Relaxed structures: Ga6PAs3Sb2

In Ga6PAs3Sb2, every Ga atom was replaced by B, Al or In. Each began in the structure of Ga6PAs3Sb2, and the atoms and the lattice relaxed within its symmetry.

Ga6PAs3Sb2 (P3m1), relaxed in r2SCAN (our DFT code):
{"group": "P3m1", "cell": {"a": 4.08, "c": 20.238}, "sites": [["As", "1b", "1/3", "2/3", 0.1296], ["As", "1b", "1/3", "2/3", 0.453], ["As", "1c", "2/3", "1/3", 0.2912], ["Ga", "1b", "1/3", "2/3", 0.0083], ["Ga", "1b", "1/3", "2/3", 0.3309], ["Ga", "1b", "1/3", "2/3", 0.6744], ["Ga", "1c", "2/3", "1/3", 0.1691], ["Ga", "1c", "2/3", "1/3", 0.4924], ["Ga", "1c", "2/3", "1/3", 0.8265], ["P", "1b", "1/3", "2/3", 0.7914], ["Sb", "1c", "2/3", "1/3", 0.6235], ["Sb", "1c", "2/3", "1/3", 0.9578]]}

Ga6PAs3Sb2 (P3m1), relaxed in PBEsol (our DFT code):
{"group": "P3m1", "cell": {"a": 4.071, "c": 20.166}, "sites": [["As", "1b", "1/3", "2/3", 0.1301], ["As", "1b", "1/3", "2/3", 0.4529], ["As", "1c", "2/3", "1/3", 0.2916], ["Ga", "1b", "1/3", "2/3", 0.0088], ["Ga", "1b", "1/3", "2/3", 0.3304], ["Ga", "1b", "1/3", "2/3", 0.6746], ["Ga", "1c", "2/3", "1/3", 0.1693], ["Ga", "1c", "2/3", "1/3", 0.4918], ["Ga", "1c", "2/3", "1/3", 0.8262], ["P", "1b", "1/3", "2/3", 0.7917], ["Sb", "1c", "2/3", "1/3", 0.6231], ["Sb", "1c", "2/3", "1/3", 0.9576]]}

Ga6PAs3Sb2 (P3m1), relaxed in GAM (VASP):
{"group": "P3m1", "cell": {"a": 4.191, "c": 20.797}, "sites": [["As", "1b", "1/3", "2/3", 0.1283], ["As", "1b", "1/3", "2/3", 0.4535], ["As", "1c", "2/3", "1/3", 0.2908], ["Ga", "1b", "1/3", "2/3", 0.0066], ["Ga", "1b", "1/3", "2/3", 0.331], ["Ga", "1b", "1/3", "2/3", 0.6757], ["Ga", "1c", "2/3", "1/3", 0.1685], ["Ga", "1c", "2/3", "1/3", 0.4936], ["Ga", "1c", "2/3", "1/3", 0.826], ["P", "1b", "1/3", "2/3", 0.7912], ["Sb", "1c", "2/3", "1/3", 0.6252], ["Sb", "1c", "2/3", "1/3", 0.9573]]}

Ga6PAs3Sb2 (P3m1), relaxed in r2SCAN+D4 (our DFT code):
{"group": "P3m1", "cell": {"a": 4.062, "c": 20.155}, "sites": [["As", "1b", "1/3", "2/3", 0.1296], ["As", "1b", "1/3", "2/3", 0.453], ["As", "1c", "2/3", "1/3", 0.2912], ["Ga", "1b", "1/3", "2/3", 0.0084], ["Ga", "1b", "1/3", "2/3", 0.3309], ["Ga", "1b", "1/3", "2/3", 0.6745], ["Ga", "1c", "2/3", "1/3", 0.1691], ["Ga", "1c", "2/3", "1/3", 0.4924], ["Ga", "1c", "2/3", "1/3", 0.8264], ["P", "1b", "1/3", "2/3", 0.7915], ["Sb", "1c", "2/3", "1/3", 0.6234], ["Sb", "1c", "2/3", "1/3", 0.9577]]}

B6PAs3Sb2 (P3m1), relaxed in PBEsol (our DFT code):
{"group": "P3m1", "cell": {"a": 3.436, "c": 17.109}, "sites": [["As", "1b", "1/3", "2/3", 0.129], ["As", "1b", "1/3", "2/3", 0.4527], ["As", "1c", "2/3", "1/3", 0.2908], ["B", "1b", "1/3", "2/3", 0.009], ["B", "1b", "1/3", "2/3", 0.3307], ["B", "1b", "1/3", "2/3", 0.676], ["B", "1c", "2/3", "1/3", 0.169], ["B", "1c", "2/3", "1/3", 0.4921], ["B", "1c", "2/3", "1/3", 0.8253], ["P", "1b", "1/3", "2/3", 0.7899], ["Sb", "1c", "2/3", "1/3", 0.6248], ["Sb", "1c", "2/3", "1/3", 0.9587]]}

B6PAs3Sb2 (P3m1), relaxed in GAM (VASP):
{"group": "P3m1", "cell": {"a": 3.447, "c": 17.148}, "sites": [["As", "1b", "1/3", "2/3", 0.1284], ["As", "1b", "1/3", "2/3", 0.4531], ["As", "1c", "2/3", "1/3", 0.2906], ["B", "1b", "1/3", "2/3", 0.0082], ["B", "1b", "1/3", "2/3", 0.3309], ["B", "1b", "1/3", "2/3", 0.6759], ["B", "1c", "2/3", "1/3", 0.1687], ["B", "1c", "2/3", "1/3", 0.4929], ["B", "1c", "2/3", "1/3", 0.8253], ["P", "1b", "1/3", "2/3", 0.7895], ["Sb", "1c", "2/3", "1/3", 0.6257], ["Sb", "1c", "2/3", "1/3", 0.9588]]}

B6PAs3Sb2 (P3m1), relaxed in r2SCAN+D4 (our DFT code):
{"group": "P3m1", "cell": {"a": 3.439, "c": 17.127}, "sites": [["As", "1b", "1/3", "2/3", 0.1289], ["As", "1b", "1/3", "2/3", 0.4526], ["As", "1c", "2/3", "1/3", 0.2907], ["B", "1b", "1/3", "2/3", 0.009], ["B", "1b", "1/3", "2/3", 0.3307], ["B", "1b", "1/3", "2/3", 0.6758], ["B", "1c", "2/3", "1/3", 0.169], ["B", "1c", "2/3", "1/3", 0.4922], ["B", "1c", "2/3", "1/3", 0.8256], ["P", "1b", "1/3", "2/3", 0.7896], ["Sb", "1c", "2/3", "1/3", 0.625], ["Sb", "1c", "2/3", "1/3", 0.9589]]}

Al6PAs3Sb2 (P3m1), relaxed in r2SCAN (our DFT code):
{"group": "P3m1", "cell": {"a": 4.094, "c": 20.286}, "sites": [["Al", "1b", "1/3", "2/3", 0.0092], ["Al", "1b", "1/3", "2/3", 0.3306], ["Al", "1b", "1/3", "2/3", 0.6745], ["Al", "1c", "2/3", "1/3", 0.1696], ["Al", "1c", "2/3", "1/3", 0.4912], ["Al", "1c", "2/3", "1/3", 0.8261], ["As", "1b", "1/3", "2/3", 0.1307], ["As", "1b", "1/3", "2/3", 0.4525], ["As", "1c", "2/3", "1/3", 0.2915], ["P", "1b", "1/3", "2/3", 0.792], ["Sb", "1c", "2/3", "1/3", 0.6225], ["Sb", "1c", "2/3", "1/3", 0.9575]]}

Al6PAs3Sb2 (P3m1), relaxed in PBEsol (our DFT code):
{"group": "P3m1", "cell": {"a": 4.087, "c": 20.236}, "sites": [["Al", "1b", "1/3", "2/3", 0.009], ["Al", "1b", "1/3", "2/3", 0.3306], ["Al", "1b", "1/3", "2/3", 0.6747], ["Al", "1c", "2/3", "1/3", 0.1695], ["Al", "1c", "2/3", "1/3", 0.4913], ["Al", "1c", "2/3", "1/3", 0.8257], ["As", "1b", "1/3", "2/3", 0.1308], ["As", "1b", "1/3", "2/3", 0.4527], ["As", "1c", "2/3", "1/3", 0.2916], ["P", "1b", "1/3", "2/3", 0.7923], ["Sb", "1c", "2/3", "1/3", 0.6225], ["Sb", "1c", "2/3", "1/3", 0.9571]]}

Al6PAs3Sb2 (P3m1), relaxed in GAM (VASP):
{"group": "P3m1", "cell": {"a": 4.145, "c": 20.574}, "sites": [["Al", "1b", "1/3", "2/3", 0.008], ["Al", "1b", "1/3", "2/3", 0.3309], ["Al", "1b", "1/3", "2/3", 0.6762], ["Al", "1c", "2/3", "1/3", 0.169], ["Al", "1c", "2/3", "1/3", 0.4925], ["Al", "1c", "2/3", "1/3", 0.8251], ["As", "1b", "1/3", "2/3", 0.1296], ["As", "1b", "1/3", "2/3", 0.453], ["As", "1c", "2/3", "1/3", 0.2911], ["P", "1b", "1/3", "2/3", 0.7919], ["Sb", "1c", "2/3", "1/3", 0.6241], ["Sb", "1c", "2/3", "1/3", 0.9567]]}

Al6PAs3Sb2 (P3m1), relaxed in r2SCAN+D4 (our DFT code):
{"group": "P3m1", "cell": {"a": 4.08, "c": 20.222}, "sites": [["Al", "1b", "1/3", "2/3", 0.0093], ["Al", "1b", "1/3", "2/3", 0.3306], ["Al", "1b", "1/3", "2/3", 0.6746], ["Al", "1c", "2/3", "1/3", 0.1696], ["Al", "1c", "2/3", "1/3", 0.4912], ["Al", "1c", "2/3", "1/3", 0.826], ["As", "1b", "1/3", "2/3", 0.1308], ["As", "1b", "1/3", "2/3", 0.4525], ["As", "1c", "2/3", "1/3", 0.2915], ["P", "1b", "1/3", "2/3", 0.7921], ["Sb", "1c", "2/3", "1/3", 0.6224], ["Sb", "1c", "2/3", "1/3", 0.9574]]}

In6PAs3Sb2 (P3m1), relaxed in r2SCAN (our DFT code):
{"group": "P3m1", "cell": {"a": 4.389, "c": 21.73}, "sites": [["As", "1b", "1/3", "2/3", 0.1299], ["As", "1b", "1/3", "2/3", 0.4532], ["As", "1c", "2/3", "1/3", 0.2915], ["In", "1b", "1/3", "2/3", 0.0082], ["In", "1b", "1/3", "2/3", 0.3307], ["In", "1b", "1/3", "2/3", 0.674], ["In", "1c", "2/3", "1/3", 0.1691], ["In", "1c", "2/3", "1/3", 0.4923], ["In", "1c", "2/3", "1/3", 0.8267], ["P", "1b", "1/3", "2/3", 0.792], ["Sb", "1c", "2/3", "1/3", 0.6229], ["Sb", "1c", "2/3", "1/3", 0.9574]]}

In6PAs3Sb2 (P3m1), relaxed in PBEsol (our DFT code):
{"group": "P3m1", "cell": {"a": 4.369, "c": 21.613}, "sites": [["As", "1b", "1/3", "2/3", 0.1301], ["As", "1b", "1/3", "2/3", 0.4532], ["As", "1c", "2/3", "1/3", 0.2917], ["In", "1b", "1/3", "2/3", 0.0083], ["In", "1b", "1/3", "2/3", 0.3306], ["In", "1b", "1/3", "2/3", 0.6741], ["In", "1c", "2/3", "1/3", 0.1691], ["In", "1c", "2/3", "1/3", 0.4921], ["In", "1c", "2/3", "1/3", 0.8265], ["P", "1b", "1/3", "2/3", 0.7922], ["Sb", "1c", "2/3", "1/3", 0.6228], ["Sb", "1c", "2/3", "1/3", 0.9572]]}

In6PAs3Sb2 (P3m1), relaxed in GAM (VASP):
{"group": "P3m1", "cell": {"a": 4.503, "c": 22.301}, "sites": [["As", "1b", "1/3", "2/3", 0.1287], ["As", "1b", "1/3", "2/3", 0.4538], ["As", "1c", "2/3", "1/3", 0.2912], ["In", "1b", "1/3", "2/3", 0.0066], ["In", "1b", "1/3", "2/3", 0.3312], ["In", "1b", "1/3", "2/3", 0.6752], ["In", "1c", "2/3", "1/3", 0.1687], ["In", "1c", "2/3", "1/3", 0.4937], ["In", "1c", "2/3", "1/3", 0.826], ["P", "1b", "1/3", "2/3", 0.7915], ["Sb", "1c", "2/3", "1/3", 0.6247], ["Sb", "1c", "2/3", "1/3", 0.9568]]}

In6PAs3Sb2 (P3m1), relaxed in r2SCAN+D4 (our DFT code):
{"group": "P3m1", "cell": {"a": 4.373, "c": 21.656}, "sites": [["As", "1b", "1/3", "2/3", 0.13], ["As", "1b", "1/3", "2/3", 0.4531], ["As", "1c", "2/3", "1/3", 0.2915], ["In", "1b", "1/3", "2/3", 0.0083], ["In", "1b", "1/3", "2/3", 0.3307], ["In", "1b", "1/3", "2/3", 0.674], ["In", "1c", "2/3", "1/3", 0.1691], ["In", "1c", "2/3", "1/3", 0.4923], ["In", "1c", "2/3", "1/3", 0.8267], ["P", "1b", "1/3", "2/3", 0.7921], ["Sb", "1c", "2/3", "1/3", 0.6228], ["Sb", "1c", "2/3", "1/3", 0.9573]]}

Al6PAs3Sb2 (P3m1), held on the lattice of Ga6PAs3Sb2, relaxed in r2SCAN (our DFT code):
{"group": "P3m1", "cell": {"a": 4.08, "c": 20.239}, "sites": [["Al", "1b", "1/3", "2/3", 0.0093], ["Al", "1b", "1/3", "2/3", 0.3307], ["Al", "1b", "1/3", "2/3", 0.6746], ["Al", "1c", "2/3", "1/3", 0.1697], ["Al", "1c", "2/3", "1/3", 0.4912], ["Al", "1c", "2/3", "1/3", 0.826], ["As", "1b", "1/3", "2/3", 0.1308], ["As", "1b", "1/3", "2/3", 0.4525], ["As", "1c", "2/3", "1/3", 0.2915], ["P", "1b", "1/3", "2/3", 0.7921], ["Sb", "1c", "2/3", "1/3", 0.6224], ["Sb", "1c", "2/3", "1/3", 0.9573]]}

Al6PAs3Sb2 (P3m1), held on the lattice of Ga6PAs3Sb2, relaxed in PBEsol (our DFT code):
{"group": "P3m1", "cell": {"a": 4.071, "c": 20.166}, "sites": [["Al", "1b", "1/3", "2/3", 0.0091], ["Al", "1b", "1/3", "2/3", 0.3306], ["Al", "1b", "1/3", "2/3", 0.6748], ["Al", "1c", "2/3", "1/3", 0.1695], ["Al", "1c", "2/3", "1/3", 0.4913], ["Al", "1c", "2/3", "1/3", 0.8257], ["As", "1b", "1/3", "2/3", 0.1308], ["As", "1b", "1/3", "2/3", 0.4527], ["As", "1c", "2/3", "1/3", 0.2917], ["P", "1b", "1/3", "2/3", 0.7924], ["Sb", "1c", "2/3", "1/3", 0.6224], ["Sb", "1c", "2/3", "1/3", 0.957]]}

Al6PAs3Sb2 (P3m1), held on the lattice of Ga6PAs3Sb2, relaxed in GAM (VASP):
{"group": "P3m1", "cell": {"a": 4.191, "c": 20.797}, "sites": [["Al", "1b", "1/3", "2/3", 0.0076], ["Al", "1b", "1/3", "2/3", 0.3309], ["Al", "1b", "1/3", "2/3", 0.6761], ["Al", "1c", "2/3", "1/3", 0.1689], ["Al", "1c", "2/3", "1/3", 0.4927], ["Al", "1c", "2/3", "1/3", 0.8253], ["As", "1b", "1/3", "2/3", 0.1293], ["As", "1b", "1/3", "2/3", 0.4531], ["As", "1c", "2/3", "1/3", 0.291], ["P", "1b", "1/3", "2/3", 0.7916], ["Sb", "1c", "2/3", "1/3", 0.6246], ["Sb", "1c", "2/3", "1/3", 0.9569]]}

Al6PAs3Sb2 (P3m1), held on the lattice of Ga6PAs3Sb2, relaxed in r2SCAN+D4 (our DFT code):
{"group": "P3m1", "cell": {"a": 4.062, "c": 20.156}, "sites": [["Al", "1b", "1/3", "2/3", 0.0094], ["Al", "1b", "1/3", "2/3", 0.3306], ["Al", "1b", "1/3", "2/3", 0.6747], ["Al", "1c", "2/3", "1/3", 0.1697], ["Al", "1c", "2/3", "1/3", 0.4912], ["Al", "1c", "2/3", "1/3", 0.826], ["As", "1b", "1/3", "2/3", 0.1308], ["As", "1b", "1/3", "2/3", 0.4525], ["As", "1c", "2/3", "1/3", 0.2915], ["P", "1b", "1/3", "2/3", 0.7922], ["Sb", "1c", "2/3", "1/3", 0.6222], ["Sb", "1c", "2/3", "1/3", 0.9572]]}
